Relaxed structures: SiO2

Hydrostatic pressure was applied to SiO2. The atoms and the lattice relaxed at each pressure.

SiO2 (P6222), at 2 GPa, relaxed in PBE (GPAW):
{"group": "P6_222", "cell": {"a": 5.101, "c": 5.594}, "sites": [["O", "6j", 0.2061, 0.4121, 0.5], ["Si", "3c", 0, 0.5, "2/3"]]}

SiO2 (P6222), at 4 GPa, relaxed in PBE (GPAW):
{"group": "P6_222", "cell": {"a": 5.071, "c": 5.579}, "sites": [["O", "6j", 0.2048, 0.4095, 0.5], ["Si", "3c", 0, 0.5, "2/3"]]}

SiO2 (P6222), at 6 GPa, relaxed in PBE (GPAW):
{"group": "P6_222", "cell": {"a": 5.041, "c": 5.566}, "sites": [["O", "6j", 0.2034, 0.4069, 0.5], ["Si", "3c", 0, 0.5, "2/3"]]}
